Trigonal Ba2Mg2O2SeTe from first principles

This crystal was built from Ba2Zn2O2SeTe (P3m1) by replacing Zn by Mg.

How was it computed?
The DFT code relaxed the cell in r2SCAN, with the DFT code's soft PAW datasets, plane waves to 500 eV, Gaussian smearing of 0.02 eV. That geometry also served for the hybrid HSE06. A copy was also relaxed with PBEsol and the machine-learned potential SevenNet-0.

Computing times, on virtual CPUs of a shared AMD EPYC server
Method | k-points | One run
r2SCAN | 7×7×2 | 52 s on 1 CPU
PBEsol | 7×7×2 | 32 s on 1 CPU
r2SCAN+D3(BJ) | 7×7×2 | 24 s on 1 CPU
HSE06 | 4×4×1 | 44 s on 1 CPU
HISS | 4×4×1 | 67 s on 1 CPU
SevenNet-0 | n/a | under 1 s on 1 CPU
One run is the wall time to compute the 8-atom cell from scratch, at fixed geometry with those k-points, plus any analysis of its bands, orbitals and charges, which differs between methods.

Spin-orbit coupling is left out of the properties listed below, though the crystal holds Te.

What does the calculation predict?
Property | Method and value
Band gap (eV) | r2SCAN gives 2.71, HSE06 gives 2.99, PBEsol gives 2.05
Formation energy (eV/atom) | r2SCAN gives −2.254, PBEsol gives −2.036, SevenNet-0 gives −2.012
Volume per atom (Å³) | r2SCAN gives 25.75, PBEsol gives 25.02, SevenNet-0 gives 26.65
Mean static permittivity | r2SCAN gives 9.6, PBEsol gives 10.3
Bulk modulus (GPa) | PBEsol gives 48, SevenNet-0 gives 49
Harmonic-mean electron mass (m_e) | r2SCAN gives 0.294, PBEsol gives 0.269
Harmonic-mean hole mass (m_e) | r2SCAN gives 0.53, PBEsol gives 0.48

In r2SCAN the gap is direct; the valence edge is mainly Te p; the conduction edge is mainly Ba s and Mg s.

What is known of its stability?
At 0 K, r2SCAN finds no imaginary vibration at the zone centre.

Where are the atoms?
The crystal is trigonal (P3m1). Its primitive cell in fractional coordinates:
a, b, c = 4.32, 4.32, 12.746 Å; α, β, γ = 90°, 90°, 120°
O 0.6667 0.3333 0.4215
O 0.6667 0.3333 0.9407
Mg 0.6667 0.3333 0.273
Mg 0.6667 0.3333 0.7918
Se 0.3333 0.6667 0.2002
Te 0 0 0.6976
Ba 0 0 0.0022
Ba 0.3333 0.6667 0.4837

Ba has 3 O at 2.61 to 2.62 Å.